Relaxed structures: PdCu6Zn

In PdCu6Zn, one Zn atom in 6 was replaced by Ag or Sn. All runs used one cell of 48 atoms, in which the atoms and the lattice relaxed.

PdCu6Zn (P-6m2), relaxed in r2SCAN:
{"group": "P-6m2", "cell": {"a": 5.162, "c": 4.221}, "sites": [["Cu", "3j", 0.0029, 0.5014, 0], ["Cu", "3k", 0.1702, 0.3404, 0.5], ["Pd", "1a", 0, 0, 0], ["Zn", "1f", "2/3", "1/3", 0.5]]}

PdCu6Zn (P-6m2), relaxed in PBEsol:
{"group": "P-6m2", "cell": {"a": 5.138, "c": 4.205}, "sites": [["Cu", "3j", 0.0029, 0.5014, 0], ["Cu", "3k", 0.1699, 0.3397, 0.5], ["Pd", "1a", 0, 0, 0], ["Zn", "1f", "2/3", "1/3", 0.5]]}

PdCu6Zn (P-6m2), relaxed in HSE06:
{"group": "P-6m2", "cell": {"a": 5.228, "c": 4.28}, "sites": [["Cu", "3j", 0.5014, 0.0028, 0], ["Cu", "3k", 0.3386, 0.1693, 0.5], ["Pd", "1a", 0, 0, 0], ["Zn", "1d", "1/3", "2/3", 0.5]]}

PdCu6Zn (P-6m2), relaxed in HISS:
{"group": "P-6m2", "cell": {"a": 5.222, "c": 4.276}, "sites": [["Cu", "3j", 0.5012, 0.0024, 0], ["Cu", "3k", 0.3386, 0.1693, 0.5], ["Pd", "1a", 0, 0, 0], ["Zn", "1d", "1/3", "2/3", 0.5]]}

Ag substituting for Zn in PdCu6Zn (P-6m2), 1 in 6, relaxed in r2SCAN:
{"group": "P-62m", "cell": {"a": 8.956, "c": 8.467}, "sites": [["Ag", "1b", 0, 0, 0.5], ["Cu", "3f", 0, 0.5022, 0], ["Cu", "3g", 0, 0.5017, 0.5], ["Cu", "6i", 0, 0.8288, 0.2454], ["Cu", "6j", 0.1642, 0.8293, 0], ["Cu", "6k", 0.1648, 0.825, 0.5], ["Cu", "12l", 0.1652, 0.6656, 0.2494], ["Pd", "6i", 0, 0.332, 0.2511], ["Zn", "1a", 0, 0, 0], ["Zn", "2c", "1/3", "2/3", 0], ["Zn", "2d", "1/3", "2/3", 0.5]]}

Ag substituting for Zn in PdCu6Zn (P-6m2), 1 in 6, relaxed in PBEsol:
{"group": "P-62m", "cell": {"a": 8.911, "c": 8.435}, "sites": [["Ag", "1b", 0, 0, 0.5], ["Cu", "3f", 0, 0.502, 0], ["Cu", "3g", 0, 0.5016, 0.5], ["Cu", "6i", 0, 0.8292, 0.2458], ["Cu", "6j", 0.1644, 0.8297, 0], ["Cu", "6k", 0.1651, 0.8259, 0.5], ["Cu", "12l", 0.1652, 0.6657, 0.2494], ["Pd", "6i", 0, 0.3323, 0.2509], ["Zn", "1a", 0, 0, 0], ["Zn", "2c", "1/3", "2/3", 0], ["Zn", "2d", "1/3", "2/3", 0.5]]}

Ag substituting for Zn in PdCu6Zn (P-6m2), 1 in 6, relaxed in HSE06:
{"group": "P-62m", "cell": {"a": 9.068, "c": 8.585}, "sites": [["Ag", "1a", 0, 0, 0], ["Cu", "3f", 0, 0.4989, 0], ["Cu", "3g", 0, 0.4986, 0.5], ["Cu", "6i", 0, 0.1707, 0.2542], ["Cu", "6j", 0.1657, 0.3391, 0], ["Cu", "6k", 0.1651, 0.3347, 0.5], ["Cu", "12l", 0.1653, 0.4996, 0.2507], ["Pd", "6i", 0, 0.6678, 0.2489], ["Zn", "1b", 0, 0, 0.5], ["Zn", "2c", "1/3", "2/3", 0], ["Zn", "2d", "1/3", "2/3", 0.5]]}

Sn substituting for Zn in PdCu6Zn (P-6m2), 1 in 6, relaxed in r2SCAN:
{"group": "P-62m", "cell": {"a": 8.987, "c": 8.463}, "sites": [["Cu", "3f", 0, 0.4982, 0], ["Cu", "3g", 0, 0.4966, 0.5], ["Cu", "6i", 0, 0.1736, 0.2563], ["Cu", "6j", 0.1662, 0.3426, 0], ["Cu", "6k", 0.1644, 0.3352, 0.5], ["Cu", "12l", 0.1655, 0.5006, 0.2508], ["Pd", "6i", 0, 0.6674, 0.2501], ["Sn", "1a", 0, 0, 0], ["Zn", "1b", 0, 0, 0.5], ["Zn", "2c", "1/3", "2/3", 0], ["Zn", "2d", "1/3", "2/3", 0.5]]}

Sn substituting for Zn in PdCu6Zn (P-6m2), 1 in 6, relaxed in PBEsol:
{"group": "P-62m", "cell": {"a": 8.945, "c": 8.429}, "sites": [["Cu", "3f", 0, 0.4984, 0], ["Cu", "3g", 0, 0.4969, 0.5], ["Cu", "6i", 0, 0.1735, 0.2562], ["Cu", "6j", 0.1665, 0.3423, 0], ["Cu", "6k", 0.1648, 0.3352, 0.5], ["Cu", "12l", 0.1655, 0.5005, 0.2508], ["Pd", "6i", 0, 0.6674, 0.2501], ["Sn", "1a", 0, 0, 0], ["Zn", "1b", 0, 0, 0.5], ["Zn", "2c", "1/3", "2/3", 0], ["Zn", "2d", "1/3", "2/3", 0.5]]}

Sn substituting for Zn in PdCu6Zn (P-6m2), 1 in 6, relaxed in HSE06:
{"group": "P-62m", "cell": {"a": 9.09, "c": 8.59}, "sites": [["Cu", "3f", 0, 0.4986, 0], ["Cu", "3g", 0, 0.4973, 0.5], ["Cu", "6i", 0, 0.1725, 0.2557], ["Cu", "6j", 0.1671, 0.3415, 0], ["Cu", "6k", 0.1649, 0.3349, 0.5], ["Cu", "12l", 0.1657, 0.5005, 0.2507], ["Pd", "6i", 0, 0.6671, 0.2503], ["Sn", "1a", 0, 0, 0], ["Zn", "1b", 0, 0, 0.5], ["Zn", "2c", "1/3", "2/3", 0], ["Zn", "2d", "1/3", "2/3", 0.5]]}

Sn substituting for Zn in PdCu6Zn (P-6m2), 1 in 6, relaxed in HISS:
{"group": "P-62m", "cell": {"a": 9.078, "c": 8.583}, "sites": [["Cu", "3f", 0, 0.4986, 0], ["Cu", "3g", 0, 0.4972, 0.5], ["Cu", "6i", 0, 0.172, 0.2555], ["Cu", "6j", 0.1669, 0.3412, 0], ["Cu", "6k", 0.1648, 0.3349, 0.5], ["Cu", "12l", 0.1659, 0.5007, 0.2507], ["Pd", "6i", 0, 0.6671, 0.2504], ["Sn", "1a", 0, 0, 0], ["Zn", "1b", 0, 0, 0.5], ["Zn", "2c", "1/3", "2/3", 0], ["Zn", "2d", "1/3", "2/3", 0.5]]}
